TmFeBC (P41)

The starting structure is that of LaRhC2 (P41), with La replaced by Tm, Rh replaced by Fe, and the C on one of its sites replaced by B.

VASP relaxed the atoms and the lattice in PBE, with PBE PAW potentials (B, C, Fe_pv, Tm_3), a 520 eV cutoff, Gaussian smearing of 0.1 eV and 7×7×2 k-points along the computed cell's own vectors. The spins are collinear and spin–orbit coupling is left out, so no moment has an orbital part. An atom's moment is the part within a sphere round it, so the atoms' moments needn't add up to the cell's.

Computing times, on virtual CPUs of a shared server
Method | k-points | Work | Runs | Total CPU time
PBE (VASP) | 7×7×2 | 1 cell of 16 atoms, relaxed | 6 | 5.5 h
A total includes any relaxation, mostly from another method's geometry, and further runs for band edges, spin states, other properties or references, whose cells and meshes can differ.

The 4f electrons of Tm are frozen in the core, as in Tm³⁺, so no computed moment includes theirs. By Hund's rules the free ion has 7 μB, from spin and orbit together, and a crystal's field can lower that. The PBE formation energy is against the pure elements, each relaxed by the same method, and has no fitted corrections. In a test on known compounds, such values lay typically 0.05 eV per atom from measured enthalpies, and over 0.18 in one case of ten. It doesn't show whether the crystal is stable against other compounds.

The crystal is tetragonal (P41). Its 16-atom cell in POSCAR format:
TmFeBC
1.0
3.7227 0 0
0 3.7227 0
0 0 14.3827
B C Fe Tm
4 4 4 4
Direct
0.6444 0.3885 0.5902
0.6115 0.6444 0.8402
0.3885 0.3556 0.3402
0.3556 0.6115 0.0902
0.8898 0.3924 0.505
0.6076 0.8898 0.755
0.3924 0.1102 0.255
0.1102 0.6076 0.005
0.6315 0.6113 0.9727
0.3887 0.6315 0.2227
0.6113 0.3685 0.7227
0.3685 0.3887 0.4727
0.886 0.885 0.3757
0.115 0.886 0.6257
0.885 0.114 0.1257
0.114 0.115 0.8757

Spin moments in μB, without the 4f electrons of Tm, in the same order of atoms:
PBE: 0.00 0.00 0.00 0.00 0.00 0.00 0.00 0.00 0.00 0.00 0.00 0.00 0.00 0.00 0.00 0.00

Property | Method and value
Net spin moment of the 16-atom cell, without the 4f electrons of Tm | PBE gives 0.01 μB
Formation energy | PBE gives −0.274 eV/atom
Volume | PBE gives 12.46 Å³ per atom

In PBE the state given has no atom with a moment of 0.1 μB or more, and no gap or one of under 0.1 eV. Its spins started with sizes of 3 μB on Fe. The crystal was first relaxed from a start with parallel spins, and two other patterns of signs were then tried at that geometry. Both ended with much the same moments as the first. An order that wasn't tried may lie lower. The relaxation kept the symmetry of the atoms and their starting spins. Any distortions of under 0.02 Å were then averaged out.